Crystal record: ZrTa3C4 (Pmmm)

The starting structure is that of TaC (Fm-3m), with 1/4 of the Ta replaced by Zr in one ordered arrangement.

Method
Quantum ESPRESSO relaxed the cell in PBE, with GBRV 1.5 ultrasoft PBE pseudopotentials, cutoffs of 50 Ry for the orbitals and 400 Ry for the density, and Gaussian smearing of 0.1 eV. A copy was also relaxed with the machine-learned potential PET-OMat-S.

Computing times, on virtual CPUs of a shared Intel Xeon (Granite Rapids) server
Method | k-points | One run
PBE (Quantum ESPRESSO) | 13×9×6 | 2.1 min on 8 CPUs
r2SCAN (VASP) | 13×9×6 | not given
PET-OMat-S | n/a | under 1 s on 1 CPU
One run is the wall time to compute the 8-atom cell from scratch, at fixed geometry with those k-points, plus any analysis of its bands, orbitals and charges, which differs between methods.

The density of states is a broadened average over interpolated bands, and can be 20% or more from the value at the Fermi level itself. The formation energy's elemental references include diamond-cubic C. A review of the runs doubts the density of states, as the k-mesh, or the interpolation on it, may be too coarse.

Structure
The crystal is orthorhombic (Pmmm). Its primitive cell in JSON:
{"lattice_angstrom": [[3.1984, 0.0, 0.0], [0.0, 4.5207, 0.0], [0.0, 0.0, 6.4103]], "species": ["C", "C", "C", "C", "Zr", "Ta", "Ta", "Ta"], "fractional": [[0.0, 0.5, 0.7583], [0.5, 0.0, 0.0], [0.0, 0.5, 0.2417], [0.5, 0.0, 0.5], [0.5, 0.5, 0.5], [0.0, 0.0, 0.2477], [0.0, 0.0, 0.7523], [0.5, 0.5, 0.0]]}

Properties
Property | Method and value
Formation energy (eV/atom) | PBE gives −0.740, PET-OMat-S gives −0.731
Volume per atom (Å³) | PBE gives 11.59, PET-OMat-S gives 11.62
Bulk modulus (GPa) | PET-OMat-S gives 287
Density of states at E_F (states/eV per atom) | PBE gives 0.36

It has no band gap in PBE, and the states at the Fermi level are mainly Ta d and C p.

Stability
At 0 K, PET-OMat-S finds no imaginary vibration in a supercell of 32 atoms.